Magnetic moments of Li4Sc5Cr2 (Pbam)

The starting structure is that of Sc5Co2In4 (Pbam), with Co replaced by Cr, and In replaced by Li.

Method
VASP relaxed the atoms and the lattice in PBE, with PBE PAW potentials (Li_sv, Sc_sv, Cr_pv), a 520 eV cutoff, Gaussian smearing of 0.1 eV and 4×2×8 k-points along the computed cell's own vectors. The spins are collinear and spin–orbit coupling is left out, so no moment has an orbital part. An atom's moment is the part within a sphere round it, so the atoms' moments needn't add up to the cell's. In a test, such moments on V to Ni lay typically 0.2 to 0.4 μB from measured ordered moments. In a test, a search of spin orders like the one below ended with antiparallel spins for three in four known antiferromagnets, and with parallel ones for seven in eight ferromagnets.

Computing times, on virtual CPUs of a shared server
Method | k-points | Work | Runs | Total CPU time
PBE (VASP) | 4×2×8 | 1 cell of 22 atoms, relaxed | 6 | 12 h
A total includes any relaxation, mostly from another method's geometry, and further runs for band edges, spin states, other properties or references, whose cells and meshes can differ.

The PBE formation energy is against the pure elements, each relaxed by the same method, and has no fitted corrections. In a test on known compounds, such values lay typically 0.05 eV per atom from measured enthalpies, and over 0.18 in one case of ten.

Structure
The crystal is orthorhombic, Pbam (No. 55), with a = 7.703 Å, b = 18.168 Å, c = 3.217 Å. These and the sites are of the conventional cell, and the computed one has 22 atoms.

Element | Site | Position | Spin moment in PBE (μB)
Li | 4g | 0.2043, 0.4278, 0 | −0.01
Li | 4g | 0.0638, 0.1548, 0 | −0.01
Sc | 2b | 0, 0, 1/2 | −0.03
Sc | 4h | 0.3756, 0.0794, 1/2 | −0.11
Sc | 4h | 0.2213, 0.2849, 1/2 | −0.06
Cr | 4g | 0.4295, 0.1984, 0 | 2.70

Results
Net spin moment of the 22-atom cell: PBE gives 9.91 μB
Formation energy: PBE gives 0.305 eV/atom
Volume: PBE gives 20.47 Å³ per atom

In PBE the state given has parallel spins, and no gap or one of under 0.1 eV. Its spins started with sizes of 3 μB on Cr. The crystal was first relaxed from a start with parallel spins, and two other patterns of signs were then tried at that geometry. The first state is the one given. The nearest other had antiparallel spins that cancel, and lay within 1 meV per atom of Cr of it, above or below. So small a difference leaves the true order open. The relaxation kept the symmetry of the atoms and their starting spins. Any distortions of under 0.02 Å were then averaged out.

As the formation energy is positive, the crystal is unstable against its elements in this method.